Relaxed structures: NiIn6

In NiIn6, every Ni atom was replaced by Rh, Pd or Pt. Each began in the structure of NiIn6, and the atoms and the lattice relaxed within its symmetry.

NiIn6 (P4/mmm), relaxed in BEEF-vdW (VASP):
{"group": "P4/mmm", "cell": {"a": 4.577, "c": 8.492}, "sites": [["In", "1b", 0, 0, 0.5], ["In", "1d", 0.5, 0.5, 0.5], ["In", "4i", 0, 0.5, 0.1846], ["Ni", "1a", 0, 0, 0]]}

RhIn6 (P4/mmm), relaxed in BEEF-vdW (VASP):
{"group": "P4/mmm", "cell": {"a": 4.698, "c": 8.189}, "sites": [["In", "1b", 0, 0, 0.5], ["In", "1d", 0.5, 0.5, 0.5], ["In", "4i", 0, 0.5, 0.1924], ["Rh", "1a", 0, 0, 0]]}

PdIn6 (P4/mmm), relaxed in r2SCAN (our DFT code):
{"group": "P4/mmm", "cell": {"a": 4.533, "c": 8.337}, "sites": [["In", "1b", 0, 0, 0.5], ["In", "1d", 0.5, 0.5, 0.5], ["In", "4i", 0, 0.5, 0.1963], ["Pd", "1a", 0, 0, 0]]}

PdIn6 (P4/mmm), relaxed in PBEsol (our DFT code):
{"group": "P4/mmm", "cell": {"a": 4.507, "c": 8.241}, "sites": [["In", "1b", 0, 0, 0.5], ["In", "1d", 0.5, 0.5, 0.5], ["In", "4i", 0, 0.5, 0.1969], ["Pd", "1a", 0, 0, 0]]}

PdIn6 (P4/mmm), relaxed in BEEF-vdW (VASP):
{"group": "P4/mmm", "cell": {"a": 4.669, "c": 8.564}, "sites": [["In", "1b", 0, 0, 0.5], ["In", "1d", 0.5, 0.5, 0.5], ["In", "4i", 0, 0.5, 0.1955], ["Pd", "1a", 0, 0, 0]]}

PtIn6 (P4/mmm), relaxed in BEEF-vdW (VASP):
{"group": "P4/mmm", "cell": {"a": 4.682, "c": 8.503}, "sites": [["In", "1b", 0, 0, 0.5], ["In", "1d", 0.5, 0.5, 0.5], ["In", "4i", 0, 0.5, 0.1954], ["Pt", "1a", 0, 0, 0]]}

RhIn6 (P4/mmm), held on the lattice of NiIn6, relaxed in r2SCAN (our DFT code):
{"group": "P4/mmm", "cell": {"a": 4.422, "c": 8.388}, "sites": [["In", "1b", 0, 0, 0.5], ["In", "1d", 0.5, 0.5, 0.5], ["In", "4i", 0, 0.5, 0.1908], ["Rh", "1a", 0, 0, 0]]}

RhIn6 (P4/mmm), held on the lattice of NiIn6, relaxed in PBEsol (our DFT code):
{"group": "P4/mmm", "cell": {"a": 4.421, "c": 8.18}, "sites": [["In", "1b", 0, 0, 0.5], ["In", "1d", 0.5, 0.5, 0.5], ["In", "4i", 0, 0.5, 0.1937], ["Rh", "1a", 0, 0, 0]]}

RhIn6 (P4/mmm), held on the lattice of NiIn6, relaxed in BEEF-vdW (VASP):
{"group": "P4/mmm", "cell": {"a": 4.576, "c": 8.498}, "sites": [["In", "1b", 0, 0, 0.5], ["In", "1d", 0.5, 0.5, 0.5], ["In", "4i", 0, 0.5, 0.1904], ["Rh", "1a", 0, 0, 0]]}
